Computed properties of C10H8P3O6V (C2)

This crystal was built from C10H8N3O6V (C2) by replacing N by P.

The geometry is from r2SCAN+D3(BJ) (our DFT code, 500 eV cutoff) under symmetry constraints. Single-point runs followed with the hybrid HSE06+D3(BJ) (our DFT code).

Computing times, on virtual CPUs of a shared AMD EPYC server
Method | k-points | One run
r2SCAN+D3(BJ) (our DFT code) | 4×4×5 | 2.3 min on 1 CPU
r2SCAN+D3(BJ) (VASP) | 4×4×5 | not given
r2SCAN+D3(BJ)-ATM (our DFT code) | 4×4×5 | 1.7 min on 1 CPU
RS-DDH (our DFT code) | 2×2×3 | 94 s on 1 CPU
HSE06+D3(BJ) (our DFT code) | 2×2×3 | 2.1 min on 1 CPU
One run is the wall time to compute the 28-atom cell from scratch, at fixed geometry with those k-points, plus any analysis of its bands, orbitals and charges, which differs between methods. One run of RS-DDH (our DFT code) leaves out the run for its permittivity. Semilocal runs correct the energies, forces and stresses of HSE06+D3(BJ) (our DFT code) for a coarse k-mesh, and a single run's time leaves them out.

An atom moved by 2.1 Å as the cell relaxed, so its bonds may not be those that it was built with. The cell's proportions changed by 37% as it relaxed. A machine-learned potential finds that this structure, once disturbed, distorts and gains at least 65 meV per atom. The formation energy's elemental references include diamond-cubic C and orthorhombic P. The HSE06+D3(BJ) k-mesh is coarse, which can put its gap about 0.05 eV off.

data_C10H8P3O6V
_symmetry_space_group_name_H-M 'C2'
_symmetry_Int_Tables_number 5
_cell_length_a 10.24
_cell_length_b 11.47
_cell_length_c 6.859
_cell_angle_alpha 90
_cell_angle_beta 126.27
_cell_angle_gamma 90
loop_
_atom_site_label
_atom_site_fract_x
_atom_site_fract_y
_atom_site_fract_z
H1 0.4566 0.0972 0.2165
H2 0.2426 0.9326 0.1064
H3 0 0.8408 0
H4 0 0.9434 0.5
H5 0.1444 0.3338 0.5641
C1 0.2858 0.2003 0.1543
C2 0.1626 0.1096 0.0765
C3 0.1442 0.9887 0.0641
C4 0 0.9351 0
C5 0 0.0377 0.5
C6 0.0786 0.2541 0.5354
P1 0 0.1877 0
P2 0.1684 0.1164 0.5782
O1 0.0009 0.4651 0.8047
O2 0.2456 0.3057 0.1541
O3 0.4336 0.1811 0.2311
V1 0 0.3864 0

At 0 K, rVV10 in our DFT code finds it unstable, with imaginary vibration at the zone centre (down to 210i cm⁻¹).

Property | r2SCAN+D3(BJ) | HSE06+D3(BJ)
Band gap (eV) | 0.76 | 1.16
Formation energy (eV/atom) | −0.374 | n/a
Volume per atom (Å³) | 11.60 | n/a

In r2SCAN+D3(BJ) the gap is direct; the valence edge is mainly P p and C p; the conduction edge is mainly V d and O p. The machine-learned potential PET-MAD-S 1.6+D3(BJ) has no result, as it relaxes the crystal to another structure.